Hexagonal Cu2Bi from first principles

Cu2Bi was derived from Cu2In (P63/mmc) by replacing In by Bi.

Method
We optimised the atoms and lattice with plane-wave r2SCAN in VASP, keeping the symmetry. We then ran the hybrid HSE06 (VASP) on the result. For comparison we relaxed it with PBEsol (VASP) and the machine-learned potential PET-OMAD-S.

Computing times, on virtual CPUs of a shared Intel Xeon server
Method | k-points | One run
r2SCAN (VASP) | 9×9×7 | not given
r2SCAN (GPAW) | 9×9×7 | 86 s on 8 CPUs
PBEsol (VASP) | 9×9×7 | not given
LAK (VASP) | 9×9×7 | not given
MS-PBEl (VASP) | 9×9×7 | not given
HSE06 (VASP) | 8×8×6 | not given
PET-OMAD-S | n/a | under 1 s on 1 CPU
One run is the wall time to compute the 6-atom cell from scratch, at fixed geometry with those k-points, plus any analysis of its bands, orbitals and charges, which differs between methods. HSE06 (VASP) takes its exact exchange from every second k-point along each axis.

A machine-learned potential finds that this structure, once disturbed, distorts and gains at least 157 meV per atom. HSE06 tends to make a metal's bands too wide and its moments too large, so a GGA is often nearer to measurement. The density of states is a broadened average over interpolated bands, and can be 20% or more from the value at the Fermi level itself.

Structure
data_Cu2Bi
_symmetry_space_group_name_H-M 'P63/mmc'
_symmetry_Int_Tables_number 194
_cell_length_a 4.727
_cell_length_b 4.727
_cell_length_c 5.504
_cell_angle_alpha 90
_cell_angle_beta 90
_cell_angle_gamma 120
loop_
_atom_site_label
_atom_site_fract_x
_atom_site_fract_y
_atom_site_fract_z
Cu1 0 0 0
Cu2 0.3333 0.6667 0.25
Bi1 0.6667 0.3333 0.25

Properties
Formation energy (eV/atom): r2SCAN gives 0.409, PBEsol gives 0.350, PET-OMAD-S gives 0.327
Volume per atom (Å³): r2SCAN gives 17.75, PBEsol gives 17.33, PET-OMAD-S gives 17.22
Density of states at E_F (states/eV per atom): r2SCAN gives 0.37, HSE06 gives 0.28, PBEsol gives 0.38

It has no band gap in r2SCAN, and the states at the Fermi level are mainly Cu d and Bi p. It has none in HSE06 either.

Stability
At 0 K, PET-OMAD-S finds it unstable, with imaginary vibration at the zone centre (down to 38i cm⁻¹). In r2SCAN it is unstable against its elements.